Relaxed structures: Ga4PAsSb2

In Ga4PAsSb2, one P atom in 4 (site 1 of 2) was replaced by Si, Se or Te. All runs used one cell of 32 atoms, in which the atoms and the lattice relaxed.

Ga4PAsSb2 (Cm), relaxed in r2SCAN:
{"group": "Cm", "cell": {"a": 13.677, "b": 4.137, "c": 14.319, "beta": 100.09}, "sites": [["As", "2a", 0.1831, 0, 0.5235], ["As", "2a", 0.4381, 0.5, 0.1598], ["Ga", "2a", 0.016, 0, 0.0158], ["Ga", "2a", 0.2385, 0.5, 0.614], ["Ga", "2a", 0.2462, 0, 0.8894], ["Ga", "2a", 0.2543, 0.5, 0.1177], ["Ga", "2a", 0.2608, 0, 0.38], ["Ga", "2a", 0.49, 0, 0.2526], ["Ga", "2a", 0.4935, 0, 0.7492], ["Ga", "2a", 0.5, 0.5, 0.4823], ["P", "2a", 0.1929, 0, 0.0378], ["P", "2a", 0.4381, 0, 0.4025], ["Sb", "2a", 0.1865, 0.5, 0.7834], ["Sb", "2a", 0.188, 0.5, 0.2803], ["Sb", "2a", 0.4327, 0.5, 0.6448], ["Sb", "2a", 0.4414, 0, 0.917]]}

Ga4PAsSb2 (started in Cm), relaxed in PBEsol (doubtful: it relaxed to a cell whose proportions differ from the given one's by over 8%):
32
Lattice="-6.8164 2.064 0.0071 -0.0005 8.254 0.0002 -4.3229 -2.0635 -14.0457" pbc="T T T"
Ga -10.957 0 -13.815
Ga -10.957 4.127 -13.815
P -8.603 0 -13.505
P -8.603 4.127 -13.504
Ga -7.966 2.064 -12.39
Ga -7.966 6.191 -12.39
As -5.565 2.064 -11.799
As -5.565 6.191 -11.799
Ga -5.092 0 -10.495
Ga -5.093 4.127 -10.495
Sb -9.278 2.064 -10.104
Sb -9.278 6.191 -10.103
Ga -8.529 4.127 -8.703
Ga -8.529 8.254 -8.703
P -6.17 0 -8.386
P -6.17 4.127 -8.386
Ga -5.526 2.064 -7.274
Ga -5.526 6.191 -7.274
As -3.132 2.064 -6.692
As -3.132 6.191 -6.692
Ga -2.604 0 -5.422
Ga -2.605 4.127 -5.422
Sb -6.846 2.064 -4.988
Sb -6.847 6.191 -4.988
Ga -6.282 4.128 -3.517
Ga -6.282 8.255 -3.517
Sb -3.731 4.127 -3.039
Sb -3.732 8.254 -3.039
Ga -3.188 2.064 -1.548
Ga -3.188 6.191 -1.548
Sb -0.593 2.063 -1.163
Sb -0.594 6.19 -1.163

Ga4PAsSb2 (Cm), relaxed in r2SCAN+D3(BJ):
{"group": "Cm", "cell": {"a": 13.607, "b": 4.116, "c": 14.247, "beta": 100.1}, "sites": [["As", "2a", 0.183, 0, 0.5235], ["As", "2a", 0.4381, 0.5, 0.1599], ["Ga", "2a", 0.0162, 0, 0.016], ["Ga", "2a", 0.2384, 0.5, 0.6139], ["Ga", "2a", 0.2462, 0, 0.8894], ["Ga", "2a", 0.2543, 0.5, 0.1177], ["Ga", "2a", 0.2609, 0, 0.3801], ["Ga", "2a", 0.49, 0, 0.2525], ["Ga", "2a", 0.4934, 0, 0.7492], ["Ga", "2a", 0.5, 0.5, 0.4821], ["P", "2a", 0.193, 0, 0.038], ["P", "2a", 0.4382, 0, 0.4025], ["Sb", "2a", 0.1866, 0.5, 0.7834], ["Sb", "2a", 0.1879, 0.5, 0.2802], ["Sb", "2a", 0.4326, 0.5, 0.6445], ["Sb", "2a", 0.4414, 0, 0.9171]]}

Si substituting for P (site 1 of 2) in Ga4PAsSb2 (Cm), 1 in 4, relaxed in r2SCAN:
32
Lattice="-6.8665 2.0464 -0.012 0.0012 8.1897 0.0001 -4.3949 -2.0483 -14.243" pbc="T T T"
Ga -11.08 4.115 -14.017
Ga -11.082 8.165 -14.005
P -8.718 -0.006 -13.707
P -8.716 4.097 -13.716
Ga -8.062 2.049 -12.556
Ga -8.061 6.137 -12.551
As -5.648 2.055 -12.007
As -5.642 6.133 -11.989
Ga -5.187 0.009 -10.655
Ga -5.173 4.084 -10.644
Sb -9.409 2.04 -10.285
Sb -9.403 6.149 -10.264
Ga -8.602 4.085 -8.824
Ga -8.616 8.197 -8.791
Si -6.248 0.001 -8.522
P -6.232 4.093 -8.507
Ga -5.568 2.036 -7.415
Ga -5.59 6.152 -7.403
As -3.162 2.067 -6.784
As -3.197 6.122 -6.776
Ga -2.613 -0.004 -5.524
Ga -2.59 4.098 -5.492
Sb -6.891 2.072 -5.096
Sb -6.88 6.116 -5.072
Ga -6.317 8.196 -3.596
Ga -6.331 4.085 -3.527
Sb -3.767 4.089 -3.102
Sb -3.762 8.194 -3.116
Ga -3.212 6.146 -1.561
Ga -3.211 2.042 -1.548
Sb -0.612 2.044 -1.167
Sb -0.604 6.145 -1.231

Si substituting for P (site 1 of 2) in Ga4PAsSb2 (Cm), 1 in 4, relaxed in PBEsol (doubtful: it relaxed to a cell whose proportions differ from the given one's by over 8%):
32
Lattice="-6.846 2.0385 -0.0121 0.0015 8.159 -0.0001 -4.382 -2.0404 -14.205" pbc="T T T"
Ga -11.043 4.103 -13.978
Ga -11.046 8.13 -13.965
P -8.692 -0.007 -13.664
P -8.689 4.082 -13.673
Ga -8.04 2.041 -12.522
Ga -8.037 6.114 -12.516
As -5.632 2.048 -11.975
As -5.625 6.11 -11.955
Ga -5.175 0.01 -10.628
Ga -5.161 4.068 -10.613
Sb -9.387 2.032 -10.258
Sb -9.378 6.127 -10.236
Ga -8.575 4.069 -8.804
Ga -8.592 8.168 -8.769
Si -6.231 0.001 -8.497
P -6.215 4.077 -8.482
Ga -5.547 2.032 -7.401
Ga -5.573 6.125 -7.39
As -3.152 2.062 -6.768
As -3.189 6.098 -6.759
Ga -2.605 -0.004 -5.512
Ga -2.577 4.083 -5.476
Sb -6.867 2.068 -5.092
Sb -6.853 6.089 -5.065
Ga -6.297 8.167 -3.591
Ga -6.315 4.068 -3.511
Sb -3.754 4.072 -3.095
Sb -3.746 8.164 -3.112
Ga -3.206 6.122 -1.552
Ga -3.205 2.034 -1.539
Sb -0.614 2.035 -1.157
Sb -0.604 6.122 -1.233

Si substituting for P (site 1 of 2) in Ga4PAsSb2 (Cm), 1 in 4, relaxed in r2SCAN+D3(BJ):
32
Lattice="-6.8326 2.0332 -0.0125 0.0029 8.1424 0.0001 -4.3749 -2.0373 -14.1761" pbc="T T T"
Ga -11.024 4.089 -13.95
Ga -11.026 8.114 -13.937
P -8.672 4.071 -13.65
P -8.675 -0.009 -13.641
Ga -8.023 2.035 -12.498
Ga -8.021 6.1 -12.492
As -5.622 2.042 -11.951
As -5.615 6.095 -11.932
Ga -5.164 0.008 -10.606
Ga -5.149 4.058 -10.594
Sb -9.366 2.026 -10.238
Sb -9.359 6.112 -10.217
Ga -8.56 4.059 -8.782
Ga -8.574 8.148 -8.749
Si -6.22 0.001 -8.482
P -6.203 4.069 -8.467
Ga -5.538 2.025 -7.382
Ga -5.562 6.114 -7.37
As -3.147 2.056 -6.752
As -3.183 6.086 -6.744
Ga -2.602 -0.005 -5.499
Ga -2.576 4.074 -5.465
Sb -6.857 2.06 -5.077
Sb -6.845 6.079 -5.052
Ga -6.284 8.149 -3.582
Ga -6.3 4.06 -3.509
Sb -3.747 4.064 -3.088
Sb -3.74 8.147 -3.104
Ga -3.195 6.11 -1.552
Ga -3.195 2.029 -1.539
Sb -0.609 2.031 -1.159
Sb -0.6 6.109 -1.227

Se substituting for P (site 1 of 2) in Ga4PAsSb2 (Cm), 1 in 4, relaxed in r2SCAN:
32
Lattice="-6.8542 2.1015 0.0148 0.0013 8.4103 0.003 -4.3333 -2.1084 -14.0853" pbc="T T T"
Ga -11 4.206 -13.863
Ga -11.002 8.395 -13.855
P -8.639 -0.009 -13.536
P -8.636 4.202 -13.536
Ga -8.008 2.094 -12.464
Ga -8.004 6.302 -12.456
As -5.594 2.117 -11.849
As -5.588 6.285 -11.837
Ga -5.046 0 -10.663
Ga -5.1 4.195 -10.543
Sb -9.289 2.125 -10.131
Sb -9.311 6.275 -10.141
Ga -8.583 4.209 -8.7
Ga -8.729 8.395 -8.75
Se -6.196 0.001 -8.395
P -6.202 4.2 -8.429
Ga -5.531 2.247 -7.242
Ga -5.535 6.157 -7.238
As -3.132 2.111 -6.681
As -3.138 6.294 -6.658
Ga -2.624 0.006 -5.42
Ga -2.599 4.192 -5.405
Sb -6.885 2.109 -4.978
Sb -6.867 6.296 -4.961
Ga -6.314 4.196 -3.499
Ga -6.295 8.414 -3.528
Sb -3.75 4.201 -3.02
Sb -3.741 8.413 -3.018
Ga -3.194 2.103 -1.543
Ga -3.199 6.304 -1.548
Sb -0.587 6.31 -1.17
Sb -0.588 2.101 -1.14

Se substituting for P (site 1 of 2) in Ga4PAsSb2 (Cm), 1 in 4, relaxed in PBEsol (doubtful: it relaxed to a cell whose proportions differ from the given one's by over 8%):
32
Lattice="-6.8295 2.0965 0.0181 0.0009 8.389 0.003 -4.3106 -2.1029 -14.0359" pbc="T T T"
Ga -10.948 4.196 -13.809
Ga -10.952 8.375 -13.801
P -8.598 -0.009 -13.482
P -8.595 4.191 -13.482
Ga -7.972 2.089 -12.419
Ga -7.968 6.287 -12.411
As -5.566 2.113 -11.808
As -5.56 6.268 -11.796
Ga -5.027 0 -10.625
Ga -5.082 4.185 -10.509
Sb -9.251 2.121 -10.094
Sb -9.276 6.258 -10.105
Ga -8.546 4.2 -8.666
Ga -8.686 8.374 -8.717
Se -6.166 0 -8.36
P -6.176 4.19 -8.401
Ga -5.508 2.239 -7.222
Ga -5.51 6.145 -7.218
As -3.116 2.104 -6.656
As -3.121 6.28 -6.632
Ga -2.616 0.006 -5.399
Ga -2.593 4.182 -5.386
Sb -6.858 2.104 -4.962
Sb -6.84 6.282 -4.945
Ga -6.296 4.185 -3.486
Ga -6.276 8.393 -3.513
Sb -3.735 4.19 -3.007
Sb -3.725 8.391 -3.003
Ga -3.184 2.098 -1.534
Ga -3.189 6.288 -1.539
Sb -0.585 6.294 -1.162
Sb -0.586 2.096 -1.132

Se substituting for P (site 1 of 2) in Ga4PAsSb2 (Cm), 1 in 4, relaxed in r2SCAN+D3(BJ):
32
Lattice="-6.8161 2.0917 0.0176 0.0021 8.3737 0.0046 -4.3044 -2.1022 -13.9941" pbc="T T T"
Ga -10.931 4.184 -13.766
Ga -10.934 8.355 -13.757
P -8.584 -0.013 -13.441
P -8.58 4.18 -13.44
Ga -7.959 2.081 -12.385
Ga -7.954 6.272 -12.375
As -5.559 2.104 -11.768
As -5.553 6.256 -11.755
Ga -5.013 -0.002 -10.59
Ga -5.068 4.174 -10.474
Sb -9.231 2.113 -10.063
Sb -9.254 6.245 -10.073
Ga -8.672 8.356 -8.689
Ga -8.532 4.189 -8.64
P -6.165 4.179 -8.373
Se -6.155 0 -8.335
Ga -5.498 2.235 -7.2
Ga -5.5 6.128 -7.196
As -3.114 2.1 -6.637
As -3.117 6.265 -6.613
Ga -2.612 0.003 -5.387
Ga -2.587 4.173 -5.37
Sb -6.847 2.099 -4.949
Sb -6.827 6.268 -4.931
Ga -6.281 4.176 -3.477
Ga -6.261 8.376 -3.504
Sb -3.728 4.182 -2.998
Sb -3.718 8.376 -2.995
Ga -3.176 2.093 -1.53
Ga -3.181 6.276 -1.534
Sb -0.582 6.283 -1.159
Sb -0.584 2.092 -1.13

Te substituting for P (site 1 of 2) in Ga4PAsSb2 (Cm), 1 in 4, relaxed in r2SCAN:
32
Lattice="-6.8852 2.1116 0.0172 0.0005 8.4482 -0.0003 -4.3461 -2.1118 -14.1458" pbc="T T T"
Ga -11.031 4.252 -13.948
Ga -11.04 8.42 -13.93
P -8.673 -0.007 -13.595
P -8.665 4.23 -13.603
Ga -8.04 2.109 -12.546
Ga -8.036 6.337 -12.529
As -5.618 2.155 -11.954
As -5.605 6.298 -11.923
Ga -5.027 0.017 -10.849
Ga -5.127 4.21 -10.608
Sb -9.329 2.153 -10.209
Sb -9.37 6.29 -10.21
Ga -8.907 8.436 -8.815
Ga -8.627 4.235 -8.742
P -6.23 4.223 -8.469
Te -6.228 0.001 -8.426
Ga -5.512 2.344 -7.19
Ga -5.543 6.103 -7.172
As -3.109 2.139 -6.692
As -3.15 6.31 -6.656
Ga -2.636 0.013 -5.438
Ga -2.593 4.211 -5.4
Sb -6.919 2.141 -4.966
Sb -6.9 6.309 -4.925
Ga -6.301 8.463 -3.55
Ga -6.341 4.209 -3.461
Sb -3.764 4.217 -3.019
Sb -3.745 8.455 -3.029
Ga -3.208 6.335 -1.556
Ga -3.203 2.112 -1.539
Sb -0.584 6.341 -1.206
Sb -0.593 2.108 -1.117

Te substituting for P (site 1 of 2) in Ga4PAsSb2 (Cm), 1 in 4, relaxed in PBEsol (doubtful: it relaxed to a cell whose proportions differ from the given one's by over 8%):
32
Lattice="-6.8616 2.1063 0.0196 0.0003 8.4265 -0.0002 -4.3261 -2.1064 -14.0902" pbc="T T T"
Ga -10.982 4.243 -13.889
Ga -10.994 8.396 -13.87
P -8.637 -0.008 -13.534
P -8.628 4.219 -13.541
Ga -8.008 2.103 -12.498
Ga -8.002 6.321 -12.48
As -5.594 2.152 -11.908
As -5.581 6.28 -11.875
Ga -5.009 0.018 -10.806
Ga -5.109 4.199 -10.566
Sb -9.293 2.15 -10.169
Sb -9.335 6.271 -10.172
Ga -8.869 8.414 -8.781
Ga -8.592 4.224 -8.705
Te -6.202 0.001 -8.389
P -6.208 4.213 -8.439
Ga -5.49 2.338 -7.168
Ga -5.52 6.088 -7.148
As -3.093 2.132 -6.663
As -3.133 6.295 -6.626
Ga -2.63 0.012 -5.416
Ga -2.587 4.201 -5.378
Sb -6.895 2.136 -4.951
Sb -6.874 6.293 -4.906
Ga -6.279 8.443 -3.538
Ga -6.325 4.198 -3.443
Sb -3.752 4.206 -3.004
Sb -3.728 8.433 -3.012
Ga -3.194 2.108 -1.529
Ga -3.2 6.317 -1.546
Sb -0.583 6.324 -1.202
Sb -0.592 2.103 -1.104

Te substituting for P (site 1 of 2) in Ga4PAsSb2 (Cm), 1 in 4, relaxed in r2SCAN+D3(BJ):
32
Lattice="-6.8478 2.1018 0.021 0.0006 8.4093 -0.0003 -4.3144 -2.1021 -14.0578" pbc="T T T"
Ga -10.96 4.234 -13.855
Ga -10.97 8.38 -13.835
P -8.616 -0.008 -13.503
P -8.608 4.211 -13.511
Ga -7.988 2.099 -12.467
Ga -7.983 6.308 -12.448
As -5.581 2.146 -11.877
As -5.568 6.269 -11.845
Ga -4.994 0.017 -10.779
Ga -5.094 4.191 -10.542
Sb -9.271 2.144 -10.142
Sb -9.312 6.26 -10.144
Ga -8.85 8.397 -8.755
Ga -8.575 4.215 -8.683
Te -6.186 0.001 -8.369
P -6.192 4.203 -8.419
Ga -5.478 2.335 -7.15
Ga -5.509 6.073 -7.131
As -3.089 2.129 -6.648
As -3.129 6.28 -6.612
Ga -2.624 0.012 -5.406
Ga -2.58 4.192 -5.366
Sb -6.881 2.132 -4.939
Sb -6.86 6.279 -4.896
Ga -6.267 8.425 -3.529
Ga -6.308 4.189 -3.437
Sb -3.742 4.197 -2.997
Sb -3.722 8.416 -3.008
Ga -3.185 2.102 -1.527
Ga -3.19 6.306 -1.544
Sb -0.579 6.312 -1.2
Sb -0.588 2.098 -1.106
